Ba4CoRe2O12 (R-3m)

The starting structure is Materials Project mp-1106249.

Method
VASP relaxed the atoms and the lattice in PBE+U, with PBE PAW potentials (O, Co, Ba_sv_GW, Re), a 520 eV cutoff, Gaussian smearing of 0.05 eV, U = 3.32 eV on Co d and 5×5×5 k-points along the computed cell's own vectors. r2SCAN was run once at that geometry, with no U, from the same starting spins. The spins are collinear and spin–orbit coupling is left out, so no moment has an orbital part. An atom's moment is the part within a sphere round it, so the atoms' moments needn't add up to the cell's. In a test, such moments on V to Ni lay typically 0.2 to 0.4 μB from measured ordered moments.

Computing times, on virtual CPUs of a shared server
Method | k-points | Work | Runs | Total CPU time
PBE+U (VASP) | 5×5×5 | 1 cell of 19 atoms, relaxed | 2 | 52 min
r2SCAN (VASP) | 5×5×5 | 1 cell of 19 atoms, fixed geometry | 1 | 67 min
A total includes any relaxation, mostly from another method's geometry, and further runs for band edges, spin states, other properties or references, whose cells and meshes can differ.

The PBE+U formation energy is against the pure elements, each relaxed by the same method but with no U on Co. It includes the fitted corrections of Wang et al. (2021) that the Materials Project uses: −0.687 eV for each O and −1.638 eV for each Co. In a test on known compounds, such values lay typically 0.05 eV per atom from measured enthalpies, and over 0.18 in one case of ten. It doesn't show whether the crystal is stable against other compounds.

Results
Net spin moment of the 19-atom cell: PBE+U gives 3.00 μB, r2SCAN gives 3.00 μB
Formation energy: PBE+U gives −2.655 eV/atom
Volume: PBE+U gives 14.15 Å³ per atom

In PBE+U the state given has parallel spins, and a gap at the computed k-points. Its spins started with sizes of 4 μB on Co and 1 μB on Re. The crystal was relaxed from a start with parallel spins. No other order was tried, so the true one is left open. The relaxation kept the symmetry of the atoms and their starting spins. Any distortions of under 0.02 Å were then averaged out.

Structure
The crystal is trigonal, R-3m (No. 166, hexagonal axes), with a = 5.758 Å, c = 28.099 Å. These and the sites are of the conventional cell, and the computed one has 19 atoms.

Element | Site | Position | Spin moment in PBE+U (μB) | Spin moment in r2SCAN (μB)
O | 18h | 0.1757, 0.3514, 0.0434 | 0.03 | 0.07
O | 18h | 0.0189, 0.5094, 0.1207 | 0.00 | 0.00
Co | 3a | 0, 0, 0 | 2.74 | 2.73
Ba | 6c | 0, 0, 0.2918 | 0.00 | 0.00
Ba | 6c | 0, 0, 0.1310 | 0.00 | 0.00
Re | 6c | 0, 0, 0.4187 | 0.02 | −0.05

Experiment
The measured lattice constant a is 5.72455 Å at 295 K (Rawl et al., 2017), while PBE+U gives 5.758 Å. The measured lattice constant c is 27.7697 Å at 295 K (Rawl et al., 2017), while PBE+U gives 28.099 Å. The measured saturation moment per atom is 0.08421 μB at 2 K (Rawl et al., 2017; it includes the orbital moment), while PBE+U gives 0.16 μB.